Relaxed structures: ZnGeNAs

Hydrostatic pressure was applied to ZnGeNAs. The atoms and the lattice relaxed at each pressure.

ZnGeNAs (P3m1), unstable to distortion according to a learned potential, relaxed in PBE (VASP):
{"group": "P3m1", "cell": {"a": 3.548, "c": 6.356}, "sites": [["As", "1b", "1/3", "2/3", 0.8547], ["Ge", "1b", "1/3", "2/3", 0.4605], ["N", "1a", 0, 0, 0.3761], ["Zn", "1a", 0, 0, 0.0587]]}

ZnGeNAs (P3m1), unstable to distortion according to a learned potential, relaxed in PBE+D3 (GPAW):
{"group": "P3m1", "cell": {"a": 3.517, "c": 6.29}, "sites": [["As", "1b", "1/3", "2/3", 0.8543], ["Ge", "1b", "1/3", "2/3", 0.4628], ["N", "1a", 0, 0, 0.3762], ["Zn", "1a", 0, 0, 0.0567]]}

ZnGeNAs (P3m1), unstable to distortion according to a learned potential, relaxed in PBEsol (SIESTA):
{"group": "P3m1", "cell": {"a": 3.513, "c": 6.295}, "sites": [["As", "1b", "1/3", "2/3", 0.8542], ["Ge", "1b", "1/3", "2/3", 0.4601], ["N", "1a", 0, 0, 0.3751], ["Zn", "1a", 0, 0, 0.0605]]}

ZnGeNAs (P3m1), at 2.5 GPa, relaxed in PBE (VASP):
{"group": "P3m1", "cell": {"a": 3.508, "c": 6.308}, "sites": [["As", "1b", "1/3", "2/3", 0.8534], ["Ge", "1b", "1/3", "2/3", 0.461], ["N", "1a", 0, 0, 0.3767], ["Zn", "1a", 0, 0, 0.0589]]}

ZnGeNAs (P3m1), at 2.5 GPa, relaxed in PBE+D3 (GPAW):
{"group": "P3m1", "cell": {"a": 3.479, "c": 6.251}, "sites": [["As", "1b", "1/3", "2/3", 0.8531], ["Ge", "1b", "1/3", "2/3", 0.4631], ["N", "1a", 0, 0, 0.3766], ["Zn", "1a", 0, 0, 0.0572]]}

ZnGeNAs (P3m1), at 2.5 GPa, relaxed in PBEsol (SIESTA):
{"group": "P3m1", "cell": {"a": 3.477, "c": 6.254}, "sites": [["As", "1b", "1/3", "2/3", 0.853], ["Ge", "1b", "1/3", "2/3", 0.4607], ["N", "1a", 0, 0, 0.3757], ["Zn", "1a", 0, 0, 0.0606]]}

ZnGeNAs (P3m1), at 5 GPa, relaxed in PBE (VASP):
{"group": "P3m1", "cell": {"a": 3.472, "c": 6.269}, "sites": [["As", "1b", "1/3", "2/3", 0.8522], ["Ge", "1b", "1/3", "2/3", 0.4615], ["N", "1a", 0, 0, 0.3772], ["Zn", "1a", 0, 0, 0.0592]]}

ZnGeNAs (P3m1), at 5 GPa, relaxed in PBE+D3 (GPAW):
{"group": "P3m1", "cell": {"a": 3.445, "c": 6.219}, "sites": [["As", "1b", "1/3", "2/3", 0.852], ["Ge", "1b", "1/3", "2/3", 0.4634], ["N", "1a", 0, 0, 0.3769], ["Zn", "1a", 0, 0, 0.0577]]}

ZnGeNAs (P3m1), at 5 GPa, relaxed in PBEsol (SIESTA):
{"group": "P3m1", "cell": {"a": 3.443, "c": 6.225}, "sites": [["As", "1b", "1/3", "2/3", 0.8516], ["Ge", "1b", "1/3", "2/3", 0.4612], ["N", "1a", 0, 0, 0.3761], ["Zn", "1a", 0, 0, 0.0611]]}

ZnGeNAs (P3m1), at 7.5 GPa, relaxed in PBE (VASP):
{"group": "P3m1", "cell": {"a": 3.439, "c": 6.238}, "sites": [["As", "1b", "1/3", "2/3", 0.851], ["Ge", "1b", "1/3", "2/3", 0.462], ["N", "1a", 0, 0, 0.3775], ["Zn", "1a", 0, 0, 0.0595]]}

ZnGeNAs (P3m1), at 7.5 GPa, relaxed in PBE+D3 (GPAW):
{"group": "P3m1", "cell": {"a": 3.414, "c": 6.192}, "sites": [["As", "1b", "1/3", "2/3", 0.8509], ["Ge", "1b", "1/3", "2/3", 0.4637], ["N", "1a", 0, 0, 0.3771], ["Zn", "1a", 0, 0, 0.0582]]}

ZnGeNAs (P3m1), at 7.5 GPa, relaxed in PBEsol (SIESTA):
{"group": "P3m1", "cell": {"a": 3.412, "c": 6.201}, "sites": [["As", "1b", "1/3", "2/3", 0.8502], ["Ge", "1b", "1/3", "2/3", 0.4616], ["N", "1a", 0, 0, 0.3764], ["Zn", "1a", 0, 0, 0.0617]]}
